Relaxed structures: Pt5Pd7

In Pt5Pd7, one Pd atom in 21 (site 4 of 7) was replaced by Ni, Cu or Ag. All runs used one cell of 36 atoms, in which the atoms and the lattice relaxed.

Pt5Pd7 (Cm), relaxed in r2SCAN:
{"group": "Cm", "cell": {"a": 11.735, "b": 3.927, "c": 8.753, "beta": 116.56}, "sites": [["Pd", "2a", 0, 0, 0.9996], ["Pd", "2a", 0, 0.5, 0.4991], ["Pd", "2a", 0.0822, 0, 0.7493], ["Pd", "2a", 0.1666, 0, 0.5021], ["Pd", "2a", 0.2498, 0, 0.2516], ["Pd", "2a", 0.3318, 0.5, 0.5006], ["Pd", "2a", 0.417, 0, 0.7493], ["Pt", "2a", 0.0837, 0.5, 0.2504], ["Pt", "2a", 0.1662, 0.5, 0.0005], ["Pt", "2a", 0.2495, 0.5, 0.7515], ["Pt", "2a", 0.3335, 0, 0.9999], ["Pt", "2a", 0.4158, 0.5, 0.25]]}

Pt5Pd7 (Cm), relaxed in HSE06:
{"group": "Cm", "cell": {"a": 11.573, "b": 3.941, "c": 8.782, "beta": 116.46}, "sites": [["Pd", "2a", 0.0004, 0, 0.9998], ["Pd", "2a", 0.0807, 0, 0.7471], ["Pd", "2a", 0.1677, 0, 0.5048], ["Pd", "2a", 0.2497, 0, 0.2522], ["Pd", "2a", 0.331, 0.5, 0.5002], ["Pd", "2a", 0.4185, 0, 0.7503], ["Pd", "2a", 0.4997, 0, 0.4956], ["Pt", "2a", 0.0854, 0.5, 0.251], ["Pt", "2a", 0.1654, 0.5, 0.0008], ["Pt", "2a", 0.2492, 0.5, 0.7536], ["Pt", "2a", 0.3338, 0, 0.0002], ["Pt", "2a", 0.4146, 0.5, 0.2482]]}

Ni substituting for Pd (site 4 of 7) in Pt5Pd7 (Cm), 1 in 21, spin-polarized, relaxed in r2SCAN:
36
Lattice="5.8778 -5.8696 0.0097 -5.8778 -5.8696 -0.0097 3.913 0 -7.8124" pbc="T T T"
Pt 1.955 -9.785 -7.805
Pt -0.012 -7.815 -7.797
Pd 3.906 -7.83 -7.801
Pd -1.94 -5.87 -7.802
Pt 1.902 -5.87 -7.774
Pt 5.864 -5.87 -7.806
Pt -0.012 -3.925 -7.797
Pd 3.906 -3.909 -7.801
Pt 1.955 -1.955 -7.805
Pt 3.944 -9.809 -5.856
Pt 1.917 -7.805 -5.857
Ni 0.008 -5.87 -5.876
Pt 3.908 -5.87 -5.856
Pt 1.917 -3.934 -5.857
Pt 3.944 -1.93 -5.856
Pd 5.866 -7.82 -5.844
Pt 7.83 -5.87 -5.848
Pd 5.866 -3.919 -5.844
Pd 1.964 -9.779 -3.918
Pd -0.018 -7.811 -3.924
Pd 3.904 -7.826 -3.904
Pd -1.923 -5.87 -3.945
Pd 1.932 -5.87 -3.934
Pd 5.862 -5.87 -3.893
Pd -0.018 -3.928 -3.924
Pd 3.904 -3.913 -3.904
Pd 1.964 -1.96 -3.918
Pd 1.945 -7.819 -1.959
Pd -3.917 -5.87 -1.976
Pd 1.945 -3.921 -1.959
Pd 0.003 -9.784 -1.949
Pt -1.971 -7.823 -1.948
Pd -0.014 -5.87 -1.945
Pt 3.907 -5.87 -1.939
Pt -1.971 -3.917 -1.948
Pd 0.003 -1.955 -1.949

Ni substituting for Pd (site 4 of 7) in Pt5Pd7 (Cm), 1 in 21, spin-polarized, relaxed in PBEsol:
36
Lattice="5.8121 -5.823 0.0082 -5.8121 -5.823 -0.0082 3.8712 0 -7.7725" pbc="T T T"
Pt 1.936 -9.701 -7.768
Pd 3.869 -7.769 -7.762
Pt -0.012 -7.738 -7.752
Pd -1.925 -5.823 -7.765
Pt 1.913 -5.823 -7.754
Pt -0.012 -3.908 -7.752
Pd 3.869 -3.877 -7.762
Pt 1.936 -1.945 -7.768
Pt 3.897 -9.732 -5.821
Pd 5.802 -7.765 -5.812
Pt 1.902 -7.741 -5.825
Ni -0.005 -5.823 -5.846
Pt 3.875 -5.823 -5.821
Pt 7.736 -5.823 -5.818
Pt 1.902 -3.905 -5.825
Pd 5.802 -3.881 -5.812
Pt 3.897 -1.914 -5.821
Pd 1.94 -9.702 -3.898
Pd 3.864 -7.769 -3.879
Pd -0.016 -7.738 -3.908
Pd -1.922 -5.823 -3.903
Pd 1.914 -5.823 -3.911
Pd 5.793 -5.823 -3.872
Pd -0.016 -3.908 -3.908
Pd 3.864 -3.877 -3.879
Pd 1.94 -1.944 -3.898
Pd -3.882 -5.823 -1.964
Pd 0.004 -9.701 -1.946
Pt -1.947 -7.76 -1.941
Pd 1.923 -7.767 -1.948
Pd -0.001 -5.823 -1.939
Pt 3.862 -5.823 -1.933
Pt -1.947 -3.886 -1.941
Pd 1.923 -3.879 -1.948
Pd 0.004 -1.945 -1.946
Pt 1.93 -5.823 0.002

Cu substituting for Pd (site 4 of 7) in Pt5Pd7 (Cm), 1 in 21, relaxed in r2SCAN:
36
Lattice="5.8586 -5.8824 0.0056 -5.8586 -5.8824 -0.0056 3.9056 0 -7.8084" pbc="T T T"
Pt 1.957 -9.8 -7.8
Pt -0.008 -7.823 -7.786
Pd 3.905 -7.847 -7.799
Pd -1.928 -5.882 -7.787
Pt 1.926 -5.882 -7.789
Pt -0.008 -3.941 -7.786
Pd 3.905 -3.918 -7.799
Pt 1.957 -1.964 -7.8
Pt 1.915 -7.82 -5.858
Pt 3.91 -5.882 -5.856
Pt 1.915 -3.945 -5.858
Pt 3.934 -9.828 -5.849
Pd 5.851 -7.84 -5.839
Cu -0.01 -5.882 -5.846
Pt 7.8 -5.882 -5.848
Pd 5.851 -3.925 -5.839
Pt 3.934 -1.937 -5.849
Pd 1.961 -9.799 -3.922
Pd -0.019 -7.824 -3.924
Pd 3.895 -7.845 -3.9
Pd -1.938 -5.882 -3.916
Pd 1.934 -5.882 -3.945
Pd 5.838 -5.882 -3.888
Pd -0.019 -3.941 -3.924
Pd 3.895 -3.919 -3.9
Pd 1.961 -1.966 -3.922
Pd 1.939 -7.839 -1.968
Pd -3.914 -5.882 -1.97
Pd 0.004 -5.882 -1.954
Pd 1.939 -3.926 -1.968
Pd 0.01 -9.802 -1.947
Pt -1.966 -7.84 -1.943
Pt 3.894 -5.882 -1.938
Pt -1.966 -3.925 -1.943
Pd 0.01 -1.962 -1.947
Pt 1.948 -5.882 -0.001

Cu substituting for Pd (site 4 of 7) in Pt5Pd7 (Cm), 1 in 21, relaxed in PBEsol:
36
Lattice="5.8115 -5.8288 0.0082 -5.8115 -5.8288 -0.0082 3.8708 0 -7.7747" pbc="T T T"
Pt 1.936 -9.712 -7.769
Pt -0.011 -7.755 -7.758
Pd 3.868 -7.775 -7.767
Pd -1.92 -5.829 -7.758
Pt 1.91 -5.829 -7.759
Pt -0.011 -3.903 -7.758
Pd 3.868 -3.883 -7.767
Pt 1.936 -1.946 -7.769
Pt 3.896 -9.736 -5.822
Pd 5.802 -7.77 -5.815
Pt 1.901 -7.75 -5.83
Cu -0.011 -5.829 -5.823
Pt 3.873 -5.829 -5.827
Pt 7.737 -5.829 -5.818
Pt 1.901 -3.908 -5.83
Pd 5.802 -3.887 -5.815
Pt 3.896 -1.921 -5.822
Pd 1.94 -9.71 -3.899
Pd -0.017 -7.755 -3.905
Pd 3.864 -7.774 -3.884
Pd -1.925 -5.829 -3.901
Pd 1.917 -5.829 -3.918
Pd 5.794 -5.829 -3.872
Pd -0.017 -3.903 -3.905
Pd 3.864 -3.883 -3.884
Pd 1.94 -1.948 -3.899
Pd 1.923 -7.768 -1.957
Pd -3.884 -5.829 -1.959
Pd 1.923 -3.89 -1.957
Pd 0.005 -9.714 -1.939
Pt -1.948 -7.769 -1.942
Pd 0 -5.829 -1.947
Pt 3.865 -5.829 -1.934
Pt -1.948 -3.888 -1.942
Pd 0.005 -1.943 -1.939
Pt 1.931 -5.829 -0.001

Ag substituting for Pd (site 4 of 7) in Pt5Pd7 (Cm), 1 in 21, relaxed in r2SCAN:
36
Lattice="5.8793 -5.907 0.0023 -5.8793 -5.907 -0.0023 3.9239 0 -7.8204" pbc="T T T"
Pt 1.966 -9.846 -7.82
Pd -1.955 -5.907 -7.81
Pt 1.966 -1.968 -7.82
Pt 3.919 -9.832 -5.859
Pt 1.955 -7.88 -5.872
Pd 5.876 -7.873 -5.853
Pt 3.926 -5.907 -5.871
Pt 7.834 -5.907 -5.858
Pt 1.955 -3.934 -5.872
Pd 5.876 -3.941 -5.853
Pt 3.919 -1.982 -5.859
Ag -0.014 -5.907 -5.827
Pd 1.965 -9.842 -3.916
Pd -0.02 -7.892 -3.901
Pd 3.914 -7.872 -3.899
Pd -1.981 -5.907 -3.886
Pd 1.978 -5.907 -3.928
Pd 5.863 -5.907 -3.9
Pd -0.02 -3.922 -3.901
Pd 3.914 -3.942 -3.899
Pd 1.965 -1.971 -3.916
Pd 1.951 -7.866 -1.973
Pd 0.012 -5.907 -1.977
Pd 1.951 -3.948 -1.973
Pd 0.009 -9.85 -1.948
Pt -1.973 -7.878 -1.945
Pd -3.934 -5.907 -1.948
Pt 3.913 -5.907 -1.942
Pt -1.973 -3.936 -1.945
Pd 0.009 -1.964 -1.948
Pt 1.953 -9.832 0.001
Pd 0.003 -7.872 -0.008
Pt -1.956 -5.907 -0.009
Pt 1.956 -5.907 -0.002
Pd 0.003 -3.942 -0.008
Pt 1.953 -1.982 0.001

Ag substituting for Pd (site 4 of 7) in Pt5Pd7 (Cm), 1 in 21, relaxed in PBEsol:
36
Lattice="5.8329 -5.8529 0.0061 -5.8329 -5.8529 -0.0061 3.8878 0 -7.7826" pbc="T T T"
Pd -1.947 -5.853 -7.779
Pt 3.883 -9.743 -5.829
Pt 1.937 -7.807 -5.84
Pd 5.826 -7.802 -5.825
Ag -0.016 -5.853 -5.806
Pt 3.889 -5.853 -5.838
Pt 7.769 -5.853 -5.825
Pt 1.937 -3.898 -5.84
Pd 5.826 -3.904 -5.825
Pt 3.883 -1.963 -5.829
Pd 1.945 -9.753 -3.892
Pd -0.018 -7.819 -3.884
Pd 3.882 -7.801 -3.881
Pd -1.965 -5.853 -3.873
Pd 1.957 -5.853 -3.901
Pd 5.818 -5.853 -3.881
Pd -0.018 -3.887 -3.884
Pd 3.882 -3.905 -3.881
Pd 1.945 -1.953 -3.892
Pd 1.934 -7.795 -1.96
Pd 0.007 -5.853 -1.965
Pd 1.934 -3.911 -1.96
Pd 0.004 -9.76 -1.94
Pt -1.956 -7.806 -1.942
Pd -3.904 -5.853 -1.942
Pt 3.883 -5.853 -1.936
Pt -1.956 -3.9 -1.942
Pd 0.004 -1.946 -1.94
Pt 1.937 -9.743 0
Pd 0.001 -7.801 -0.007
Pt -1.941 -5.853 -0.011
Pt 1.939 -5.853 -0.002
Pd 0.001 -3.905 -0.007
Pt 3.889 -3.903 0.004
Pt 1.937 -1.963 0
Pt -1.943 -1.95 -0.002

Ag substituting for Pd (site 4 of 7) in Pt5Pd7 (Cm), 1 in 21, relaxed in HSE06:
36
Lattice="5.8331 -5.923 -0.0098 -5.8331 -5.923 0.0098 3.9091 0 -7.8233" pbc="T T T"
Pt 1.971 -9.87 -7.814
Pt 5.836 -9.861 -7.819
Pd -1.927 -5.923 -7.795
Pt 1.971 -1.976 -7.814
Pt 5.836 -1.985 -7.819
Pt 3.913 -9.849 -5.852
Pt 1.943 -7.9 -5.883
Pd 5.842 -7.889 -5.854
Pt 3.932 -5.923 -5.867
Pt 7.773 -5.923 -5.876
Pd 5.842 -3.957 -5.854
Pt 1.943 -3.946 -5.883
Pt 3.913 -1.997 -5.852
Ag -0.009 -5.923 -5.826
Pd 1.981 -5.923 -3.959
Pd 1.965 -9.866 -3.94
Pd -0.018 -7.907 -3.911
Pd 3.894 -7.893 -3.89
Pd -1.958 -5.923 -3.867
Pd 5.822 -5.923 -3.905
Pd 3.894 -3.953 -3.89
Pd -0.018 -3.939 -3.911
Pd 1.965 -1.98 -3.94
Pd 1.933 -7.889 -1.993
Pd -3.91 -5.923 -1.954
Pd 0.027 -5.923 -1.97
Pd 1.933 -3.957 -1.993
Pd 0.024 -9.869 -1.94
Pt -1.962 -7.899 -1.932
Pt 3.88 -5.923 -1.941
Pt -1.962 -3.947 -1.932
Pd 0.024 -1.977 -1.94
Pd 0.006 -7.889 -0.002
Pt -1.941 -5.923 -0.003
Pt 1.94 -5.923 -0.008
Pd 0.006 -3.956 -0.002
